Crystal record: Cu2ZnPbS4 (P-42m)

Cu2ZnPbS4 was built from Cu2ZnSnS4 (P-42m) by replacing Sn by Pb.

The geometry is from r2SCAN (VASP, 500 eV cutoff) under symmetry constraints. Values from PBEsol (VASP) and the machine-learned potential PET-OMAD-S follow a separate relaxation.

Computing times, on virtual CPUs of a shared Intel Xeon server
Method | k-points | One run
r2SCAN (VASP) | 7×7×7 | not given
r2SCAN (GPAW) | 7×7×7 | 88 s on 8 CPUs
PBEsol (VASP) | 7×7×7 | not given
TASK (VASP) | 7×7×7 | not given
HSE06 (VASP) | 4×4×4 | not given
PET-OMAD-S | n/a | under 1 s on 1 CPU
One run is the wall time to compute the 8-atom cell from scratch, at fixed geometry with those k-points, plus any analysis of its bands, orbitals and charges, which differs between methods.

The formation energy's elemental references include the S8 molecule. The density of states is a broadened average over interpolated bands, and can be 20% or more from the value at the Fermi level itself.

The crystal is tetragonal (P-42m). Its primitive cell in fractional coordinates:
a, b, c = 5.504, 5.504, 5.451 Å; α, β, γ = 90°, 90°, 90°
S 0.2678 0.2678 0.2226
S 0.2678 0.7322 0.7774
S 0.7322 0.7322 0.2226
S 0.7322 0.2678 0.7774
Cu 0.5 0 0
Cu 0 0.5 0
Zn 0.5 0.5 0.5
Pb 0 0 0.5

At 0 K, PET-OMAD-S finds no imaginary vibration in a supercell of 64 atoms.

Formation energy (eV/atom): r2SCAN gives −0.480, PBEsol gives −0.379, PET-OMAD-S gives −0.383
Volume per atom (Å³): r2SCAN gives 20.64, PBEsol gives 20.22, PET-OMAD-S gives 20.16
Bulk modulus (GPa): PET-OMAD-S gives 69
Density of states at E_F (states/eV per atom): r2SCAN gives 0.24, PBEsol gives 0.25

It has no band gap in r2SCAN, and the states at the Fermi level are mainly Cu d and S p.